Computed properties of Zn2CdWO6 (Imm2)

Zn2CdWO6 was derived from Sr2CdWO6 (I4/m) by relaxing it anew from a structure of space group Pmm2, then replacing Sr by Zn.

We optimised the atoms and lattice with plane-wave r2SCAN in our DFT code, keeping the symmetry. We then ran the hybrid HSE06@PBE (GPAW) on the result.

Computing times, on virtual CPUs of a shared Intel Xeon (Granite Rapids) server
Method | k-points | One run
r2SCAN (our DFT code) | 6×6×6 | 84 s on 1 CPU
r2SCAN (VASP) | 6×6×6 | not given
LAK (VASP) | 6×6×6 | not given
HSE06@PBE (GPAW) | 3×3×3 | not given
One run is the wall time to compute the 10-atom cell from scratch, at fixed geometry with those k-points, plus any analysis of its bands, orbitals and charges, which differs between methods.

An atom moved by 1.1 Å as the cell relaxed, so its bonds may not be those that it was built with. The cell's proportions changed by 77% as it relaxed. A machine-learned potential finds that this structure, once disturbed, distorts and gains at least 138 meV per atom. Spin-orbit coupling is left out of the properties listed below, though the crystal holds W.

The crystal is orthorhombic (Imm2). Its primitive cell in JSON:
{"lattice_angstrom": [[-3.0078, 3.1418, 3.9674], [3.0078, -3.1418, 3.9674], [3.0078, 3.1418, -3.9674]], "species": ["O", "O", "O", "O", "O", "O", "Zn", "Zn", "Cd", "W"], "fractional": [[0.9145, 0.6565, 0.742], [0.2786, 0.0893, 0.8107], [0.3809, 0.0954, 0.2855], [0.8099, 0.0954, 0.7145], [0.2786, 0.4679, 0.1893], [0.9145, 0.1725, 0.258], [0.6123, 0.3456, 0.2667], [0.0789, 0.3456, 0.7333], [0.3754, 0.8754, 0.5], [0.0464, 0.0464, 0.0]]}

Band gap (eV): r2SCAN gives 1.74, HSE06@PBE gives 2.97
Formation energy (eV/atom): r2SCAN gives −1.593
Volume per atom (Å³): r2SCAN gives 15.00
Harmonic-mean electron mass (m_e): r2SCAN gives 0.457

In r2SCAN the gap is nearly direct; the valence edge is mainly O p; the conduction edge is mainly O s, Zn s and W d.

At 0 K, PBEsol in our DFT code finds it unstable, with imaginary vibration at the zone centre (down to 121i cm⁻¹).